Relaxed structures: Hf3N4

One point defect at a time was put into Hf3N4: N vacancy; N interstitial; Li interstitial. The perfect cell has 28 atoms. Its lattice was held, and the atoms relaxed.

A neutral N vacancy in Hf3N4 (I-43d), 28-atom cell, relaxed in r2SCAN (VASP):
{"group": "R3", "cell": {"a": 9.453, "c": 11.578}, "sites": [["Hf", "9b", 0.041, 0.2081, 0.9588], ["Hf", "9b", 0.0434, 0.2118, 0.4548], ["Hf", "9b", 0.0438, 0.834, 0.2089], ["Hf", "9b", 0.044, 0.8297, 0.7129], ["N", "3a", 0, 0, 0.0626], ["N", "3a", 0, 0, 0.3156], ["N", "3a", 0, 0, 0.8101], ["N", "9b", 0.1224, 0.7458, 0.5615], ["N", "9b", 0.1225, 0.3804, 0.8127], ["N", "9b", 0.1239, 0.745, 0.0619], ["N", "9b", 0.1307, 0.3892, 0.309]]}

A neutral N vacancy in Hf3N4 (I-43d), 28-atom cell, relaxed in PBEsol (Quantum ESPRESSO):
{"group": "R3", "cell": {"a": 9.42, "c": 11.537}, "sites": [["Hf", "9b", 0.0404, 0.208, 0.9589], ["Hf", "9b", 0.0424, 0.2121, 0.4552], ["Hf", "9b", 0.0426, 0.8333, 0.209], ["Hf", "9b", 0.0431, 0.8289, 0.7127], ["N", "3a", 0, 0, 0.0676], ["N", "3a", 0, 0, 0.321], ["N", "3a", 0, 0, 0.8145], ["N", "9b", 0.1189, 0.3825, 0.8113], ["N", "9b", 0.1191, 0.7396, 0.5605], ["N", "9b", 0.1207, 0.7396, 0.0606], ["N", "9b", 0.1278, 0.3923, 0.3074]]}

A neutral N interstitial in Hf3N4 (I-43d), 28-atom cell, spin-polarized, relaxed in r2SCAN (VASP):
{"group": "R3", "cell": {"a": 9.453, "c": 11.578}, "sites": [["Hf", "9b", 0.1558, 0.708, 0.9663], ["Hf", "9b", 0.1614, 0.4519, 0.7002], ["Hf", "9b", 0.1676, 0.4588, 0.2089], ["Hf", "9b", 0.1686, 0.706, 0.4581], ["N", "3a", 0, 0, 0.1195], ["N", "3a", 0, 0, 0.2329], ["N", "3a", 0, 0, 0.444], ["N", "3a", 0, 0, 0.6827], ["N", "3a", 0, 0, 0.9173], ["N", "9b", 0.0392, 0.454, 0.5222], ["N", "9b", 0.0402, 0.4548, 0.0247], ["N", "9b", 0.0421, 0.5871, 0.7754], ["N", "9b", 0.0452, 0.5895, 0.2722]]}

A neutral N interstitial in Hf3N4 (I-43d), 28-atom cell, spin-polarized, relaxed in PBEsol (Quantum ESPRESSO):
{"group": "R3", "cell": {"a": 9.42, "c": 11.537}, "sites": [["Hf", "9b", 0.1572, 0.7096, 0.9665], ["Hf", "9b", 0.1619, 0.4507, 0.6999], ["Hf", "9b", 0.1679, 0.4582, 0.2087], ["Hf", "9b", 0.1686, 0.707, 0.4578], ["N", "3a", 0, 0, 0.1178], ["N", "3a", 0, 0, 0.2309], ["N", "3a", 0, 0, 0.4402], ["N", "3a", 0, 0, 0.6797], ["N", "3a", 0, 0, 0.9158], ["N", "9b", 0.0429, 0.4517, 0.523], ["N", "9b", 0.0439, 0.453, 0.0257], ["N", "9b", 0.0462, 0.5935, 0.777], ["N", "9b", 0.0489, 0.5946, 0.2732]]}

A neutral Li interstitial in Hf3N4 (I-43d), 28-atom cell, relaxed in r2SCAN (VASP):
{"group": "P-4", "cell": {"a": 6.684, "c": 6.684}, "sites": [["Hf", "1a", 0, 0, 0], ["Hf", "1d", 0.5, 0.5, 0.5], ["Hf", "2g", 0, 0.5, 0.7491], ["Hf", "4h", 0.1389, 0.247, 0.3779], ["Hf", "4h", 0.2295, 0.6425, 0.1346], ["Li", "1c", 0.5, 0.5, 0], ["N", "4h", 0.067, 0.1843, 0.6908], ["N", "4h", 0.0701, 0.3113, 0.062], ["N", "4h", 0.185, 0.5657, 0.4436], ["N", "4h", 0.3096, 0.5614, 0.8147]]}

A neutral Li interstitial in Hf3N4 (I-43d), 28-atom cell, relaxed in PBEsol (Quantum ESPRESSO):
{"group": "P-4", "cell": {"a": 6.661, "c": 6.661}, "sites": [["Hf", "1a", 0, 0, 0], ["Hf", "1d", 0.5, 0.5, 0.5], ["Hf", "2g", 0, 0.5, 0.7505], ["Hf", "4h", 0.1358, 0.2476, 0.3779], ["Hf", "4h", 0.2301, 0.6402, 0.1343], ["Li", "1c", 0.5, 0.5, 0], ["N", "4h", 0.0697, 0.1797, 0.6945], ["N", "4h", 0.0732, 0.316, 0.0565], ["N", "4h", 0.1802, 0.5695, 0.4476], ["N", "4h", 0.3155, 0.5664, 0.8104]]}
